Relaxed structures: InP

A uniaxial stress strained InP along [111]. Positive strain is tensile. The atoms and the rest of the lattice relaxed, so that the only stress is the imposed one.

InP (F-43m), relaxed in PBE+D3(BJ) (GPAW):
{"group": "F-43m", "cell": {"a": 5.885}, "sites": [["In", "4a", 0, 0, 0], ["P", "4c", 0.25, 0.25, 0.25]]}

InP (F-43m), relaxed in SCAN (VASP):
{"group": "F-43m", "cell": {"a": 5.886}, "sites": [["In", "4a", 0, 0, 0], ["P", "4c", 0.25, 0.25, 0.25]]}

InP (F-43m), relaxed in LDA (SIESTA):
{"group": "F-43m", "cell": {"a": 5.857}, "sites": [["In", "4a", 0, 0, 0], ["P", "4d", 0.25, 0.25, 0.75]]}

InP (F-43m), -0.5% uniaxial strain along [111], relaxed in PBEsol (Quantum ESPRESSO):
{"group": "R3m", "cell": {"a": 4.158, "c": 10.123}, "sites": [["In", "3a", 0, 0, 0.9996], ["P", "3a", 0, 0, 0.2504]]}

InP (F-43m), -0.5% uniaxial strain along [111], relaxed in PBE+D3(BJ) (GPAW):
{"group": "R3m", "cell": {"a": 4.166, "c": 10.142}, "sites": [["In", "3a", 0, 0, 0.0004], ["P", "3a", 0, 0, 0.7496]]}

InP (F-43m), -0.5% uniaxial strain along [111], relaxed in SCAN (VASP):
{"group": "R3m", "cell": {"a": 4.166, "c": 10.144}, "sites": [["In", "3a", 0, 0, 0.0003], ["P", "3a", 0, 0, 0.7497]]}

InP (F-43m), -0.5% uniaxial strain along [111], relaxed in LDA (SIESTA):
{"group": "R3m", "cell": {"a": 4.146, "c": 10.093}, "sites": [["In", "3a", 0, 0, 0.0004], ["P", "3a", 0, 0, 0.7496]]}

InP (F-43m), -1% uniaxial strain along [111], relaxed in PBEsol (Quantum ESPRESSO):
{"group": "R3m", "cell": {"a": 4.163, "c": 10.072}, "sites": [["In", "3a", 0, 0, 0.9993], ["P", "3a", 0, 0, 0.2507]]}

InP (F-43m), -1% uniaxial strain along [111], relaxed in PBE+D3(BJ) (GPAW):
{"group": "R3m", "cell": {"a": 4.171, "c": 10.092}, "sites": [["In", "3a", 0, 0, 0.0007], ["P", "3a", 0, 0, 0.7493]]}

InP (F-43m), -1% uniaxial strain along [111], relaxed in SCAN (VASP):
{"group": "R3m", "cell": {"a": 4.17, "c": 10.093}, "sites": [["In", "3a", 0, 0, 0.0006], ["P", "3a", 0, 0, 0.7494]]}

InP (F-43m), -1% uniaxial strain along [111], relaxed in LDA (SIESTA):
{"group": "R3m", "cell": {"a": 4.151, "c": 10.043}, "sites": [["In", "3a", 0, 0, 0.0007], ["P", "3a", 0, 0, 0.7493]]}

InP (F-43m), -1.5% uniaxial strain along [111], relaxed in PBEsol (Quantum ESPRESSO):
{"group": "R3m", "cell": {"a": 4.168, "c": 10.021}, "sites": [["In", "3a", 0, 0, 0.0011], ["P", "3a", 0, 0, 0.7489]]}

InP (F-43m), -1.5% uniaxial strain along [111], relaxed in PBE+D3(BJ) (GPAW):
{"group": "R3m", "cell": {"a": 4.176, "c": 10.041}, "sites": [["In", "3a", 0, 0, 0.0011], ["P", "3a", 0, 0, 0.7489]]}

InP (F-43m), -1.5% uniaxial strain along [111], relaxed in SCAN (VASP):
{"group": "R3m", "cell": {"a": 4.174, "c": 10.042}, "sites": [["In", "3a", 0, 0, 0.9991], ["P", "3a", 0, 0, 0.2509]]}

InP (F-43m), -1.5% uniaxial strain along [111], relaxed in LDA (SIESTA):
{"group": "R3m", "cell": {"a": 4.156, "c": 9.992}, "sites": [["In", "3a", 0, 0, 0.9989], ["P", "3a", 0, 0, 0.2511]]}

InP (F-43m), -1.5% uniaxial strain along [111], other dimensions held, relaxed in PBEsol (Quantum ESPRESSO):
{"group": "R3m", "cell": {"a": 4.153, "c": 10.021}, "sites": [["In", "3a", 0, 0, 0.0009], ["P", "3a", 0, 0, 0.7491]]}

InP (F-43m), -1.5% uniaxial strain along [111], other dimensions held, relaxed in PBE+D3(BJ) (GPAW):
{"group": "R3m", "cell": {"a": 4.161, "c": 10.041}, "sites": [["In", "3a", 0, 0, 0.0009], ["P", "3a", 0, 0, 0.7491]]}

InP (F-43m), -1.5% uniaxial strain along [111], other dimensions held, relaxed in SCAN (VASP):
{"group": "R3m", "cell": {"a": 4.162, "c": 10.042}, "sites": [["In", "3a", 0, 0, 0.0008], ["P", "3a", 0, 0, 0.7492]]}

InP (F-43m), -1.5% uniaxial strain along [111], other dimensions held, relaxed in LDA (SIESTA):
{"group": "R3m", "cell": {"a": 4.141, "c": 9.992}, "sites": [["In", "3a", 0, 0, 0.9991], ["P", "3a", 0, 0, 0.2509]]}
